Relaxed structures: HfPtSi2

One point defect at a time was put into HfPtSi2: Hf vacancy; Pt vacancy; Si-on-Pt antisite. The perfect cell has 32 atoms. Its lattice was held, and the atoms relaxed.

HfPtSi2 (Pmn21), relaxed in PBEsol (VASP):
{"group": "Pmn2_1", "cell": {"a": 4.073, "b": 5.697, "c": 5.245}, "sites": [["Hf", "2a", 0, 0.5902, 0.6343], ["Pt", "2a", 0, 0.1073, 0.8646], ["Si", "2a", 0, 0.1524, 0.3634], ["Si", "2a", 0, 0.7321, 0.1378]]}

A neutral Hf vacancy in HfPtSi2 (Pmn21), 32-atom cell, relaxed in PBEsol (VASP):
31
Lattice="8.1463 0 0 -4.0732 -5.6967 -5.245 4.0732 5.6967 -5.245" pbc="T T T"
Si 4.073 -0.907 -8.59
Si 0 -0.832 -8.593
Pt 2.057 0.597 -8.631
Pt 6.09 0.597 -8.631
Hf 0 -3.363 -7.139
Hf 4.073 -3.38 -7.141
Si 2.041 -1.498 -7.115
Si 6.105 -1.498 -7.115
Hf 4.073 2.327 -7.125
Si 1.964 0.981 -6.071
Si 6.183 0.981 -6.071
Si -2.049 -4.861 -5.965
Si 2.049 -4.861 -5.965
Pt 0 -0.594 -6.001
Pt 4.073 -0.58 -5.964
Si 8.146 1.549 -4.595
Si 0 -4.142 -4.512
Hf 2.007 -2.299 -4.509
Hf 6.139 -2.299 -4.509
Si 4.073 1.475 -4.511
Hf 6.069 3.361 -4.497
Hf 10.224 3.361 -4.497
Si 4.073 -4.11 -4.377
Si 4.073 -0.919 -3.328
Si 0 -0.796 -3.295
Pt 2.046 0.618 -3.336
Pt 6.1 0.618 -3.336
Si 2.131 -1.709 -1.868
Si 6.016 -1.709 -1.868
Pt 0 -0.599 -0.778
Pt 4.073 -0.627 -0.745

A neutral Pt vacancy in HfPtSi2 (Pmn21), 32-atom cell, relaxed in PBEsol (VASP):
31
Lattice="8.1463 0 0 -4.0732 -5.6967 -5.245 4.0732 5.6967 -5.245" pbc="T T T"
Si 0.06 -0.813 -8.611
Si 4.013 -0.813 -8.611
Pt 6.11 0.628 -8.552
Hf 0.062 -3.396 -7.151
Hf 4.011 -3.396 -7.151
Si 6.11 -1.567 -7.166
Si 2.037 -1.528 -7.227
Hf 4.026 2.325 -7.152
Hf 8.194 2.325 -7.152
Pt 0.055 -0.603 -6.063
Pt 4.018 -0.603 -6.063
Si -2.037 -4.758 -6.004
Si 6.11 0.848 -5.959
Si 2.037 -4.881 -5.872
Si 2.037 0.896 -5.937
Hf 2.037 -2.34 -4.564
Hf 6.11 -2.299 -4.554
Si -0.101 -4.178 -4.471
Si 4.174 -4.178 -4.471
Si 4.065 1.529 -4.513
Si 8.154 1.529 -4.513
Hf 6.11 3.316 -4.531
Hf 10.183 3.399 -4.511
Pt 2.037 0.615 -3.35
Pt 6.11 0.555 -3.374
Si 0.017 -0.871 -3.324
Si 4.056 -0.871 -3.324
Si 2.037 -1.587 -1.896
Si 6.11 -1.5 -1.869
Pt 0.07 -0.592 -0.662
Pt 4.003 -0.592 -0.662

A neutral Si-on-Pt antisite in HfPtSi2 (Pmn21), 32-atom cell, relaxed in PBEsol (VASP):
32
Lattice="8.1463 0 0 -4.0732 -5.6967 -5.245 4.0732 5.6967 -5.245" pbc="T T T"
Si 2.037 0.707 -8.623
Si -0.014 -0.817 -8.548
Si 4.087 -0.817 -8.548
Pt 6.11 0.641 -8.516
Hf -0.101 -3.367 -7.175
Hf 4.174 -3.367 -7.175
Hf 3.884 2.261 -7.216
Hf 8.335 2.261 -7.216
Si 2.037 -1.665 -7.08
Si 6.11 -1.504 -7.15
Si 2.037 -4.768 -6.051
Pt -0.011 -0.602 -5.972
Pt 4.084 -0.602 -5.972
Si 6.11 1.052 -6.01
Si -2.037 -4.914 -5.881
Si 2.037 0.765 -5.817
Si 0.113 -4.161 -4.588
Si 3.961 -4.161 -4.588
Hf 6.11 -2.429 -4.557
Hf 2.037 -2.313 -4.522
Si 4.101 1.561 -4.53
Si 8.119 1.561 -4.53
Hf 10.183 3.317 -4.542
Hf 6.11 3.511 -4.476
Si -0.02 -0.868 -3.348
Si 4.093 -0.868 -3.348
Pt 2.037 0.53 -3.288
Pt 6.11 0.685 -3.338
Si 2.037 -1.672 -1.882
Si 6.11 -1.463 -1.927
Pt -0.02 -0.64 -0.714
Pt 4.093 -0.64 -0.714
